Relaxed structures: CuInO2

In CuInO2, every Cu atom was replaced by Na or Hg. Each began in the structure of CuInO2, and the atoms and the lattice relaxed within its symmetry.

CuInO2 (P63/mmc), relaxed in r2SCAN (VASP):
{"group": "P6_3/mmc", "cell": {"a": 3.312, "c": 11.585}, "sites": [["Cu", "2c", "1/3", "2/3", 0.25], ["In", "2a", 0, 0, 0], ["O", "4f", "1/3", "2/3", 0.0916]]}

CuInO2 (P63/mmc), relaxed in SCAN (VASP):
{"group": "P6_3/mmc", "cell": {"a": 3.305, "c": 11.564}, "sites": [["Cu", "2c", "1/3", "2/3", 0.25], ["In", "2a", 0, 0, 0], ["O", "4f", "1/3", "2/3", 0.0917]]}

NaInO2 (P63/mmc), unstable to distortion according to a learned potential, relaxed in r2SCAN (VASP):
{"group": "P6_3/mmc", "cell": {"a": 3.313, "c": 12.86}, "sites": [["In", "2a", 0, 0, 0], ["Na", "2c", "1/3", "2/3", 0.25], ["O", "4f", "1/3", "2/3", 0.0859]]}

NaInO2 (P63/mmc), unstable to distortion according to a learned potential, relaxed in PBEsol (Quantum ESPRESSO):
{"group": "P6_3/mmc", "cell": {"a": 3.303, "c": 12.859}, "sites": [["In", "2a", 0, 0, 0], ["Na", "2c", "1/3", "2/3", 0.25], ["O", "4f", "1/3", "2/3", 0.0855]]}

NaInO2 (P63/mmc), unstable to distortion according to a learned potential, relaxed in SCAN (VASP):
{"group": "P6_3/mmc", "cell": {"a": 3.306, "c": 12.829}, "sites": [["In", "2a", 0, 0, 0], ["Na", "2c", "1/3", "2/3", 0.25], ["O", "4f", "1/3", "2/3", 0.0859]]}

NaInO2 (P63/mmc), unstable to distortion according to a learned potential, relaxed in PBE (SIESTA):
{"group": "P6_3/mmc", "cell": {"a": 3.378, "c": 13.04}, "sites": [["In", "2a", 0, 0, 0], ["Na", "2c", "1/3", "2/3", 0.25], ["O", "4f", "1/3", "2/3", 0.0863]]}

HgInO2 (P63/mmc), unstable to distortion according to a learned potential, relaxed in r2SCAN (VASP):
{"group": "P6_3/mmc", "cell": {"a": 3.292, "c": 13.639}, "sites": [["Hg", "2c", "1/3", "2/3", 0.25], ["In", "2a", 0, 0, 0], ["O", "4f", "1/3", "2/3", 0.0796]]}

HgInO2 (P63/mmc), unstable to distortion according to a learned potential, relaxed in PBEsol (Quantum ESPRESSO):
{"group": "P6_3/mmc", "cell": {"a": 3.276, "c": 13.514}, "sites": [["Hg", "2c", "1/3", "2/3", 0.25], ["In", "2a", 0, 0, 0], ["O", "4f", "1/3", "2/3", 0.0803]]}

HgInO2 (P63/mmc), unstable to distortion according to a learned potential, relaxed in PBE (VASP):
{"group": "P6_3/mmc", "cell": {"a": 3.345, "c": 13.747}, "sites": [["Hg", "2c", "1/3", "2/3", 0.25], ["In", "2a", 0, 0, 0], ["O", "4f", "1/3", "2/3", 0.0794]]}

HgInO2 (P63/mmc), unstable to distortion according to a learned potential, relaxed in SCAN (VASP):
{"group": "P6_3/mmc", "cell": {"a": 3.286, "c": 13.586}, "sites": [["Hg", "2c", "1/3", "2/3", 0.25], ["In", "2a", 0, 0, 0], ["O", "4f", "1/3", "2/3", 0.0796]]}

NaInO2 (P63/mmc), held on the lattice of CuInO2, relaxed in r2SCAN (VASP):
{"group": "P6_3/mmc", "cell": {"a": 3.312, "c": 11.585}, "sites": [["In", "2a", 0, 0, 0], ["Na", "2c", "1/3", "2/3", 0.25], ["O", "4f", "1/3", "2/3", 0.0831]]}

NaInO2 (P63/mmc), held on the lattice of CuInO2, relaxed in PBEsol (Quantum ESPRESSO):
{"group": "P6_3/mmc", "cell": {"a": 3.299, "c": 11.513}, "sites": [["In", "2a", 0, 0, 0], ["Na", "2c", "1/3", "2/3", 0.25], ["O", "4f", "1/3", "2/3", 0.0823]]}

NaInO2 (P63/mmc), held on the lattice of CuInO2, relaxed in SCAN (VASP):
{"group": "P6_3/mmc", "cell": {"a": 3.305, "c": 11.564}, "sites": [["In", "2a", 0, 0, 0], ["Na", "2c", "1/3", "2/3", 0.25], ["O", "4f", "1/3", "2/3", 0.083]]}

NaInO2 (P63/mmc), held on the lattice of CuInO2, relaxed in PBE (SIESTA):
{"group": "P6_3/mmc", "cell": {"a": 3.379, "c": 11.72}, "sites": [["In", "2a", 0, 0, 0], ["Na", "2c", "1/3", "2/3", 0.25], ["O", "4f", "1/3", "2/3", 0.0831]]}
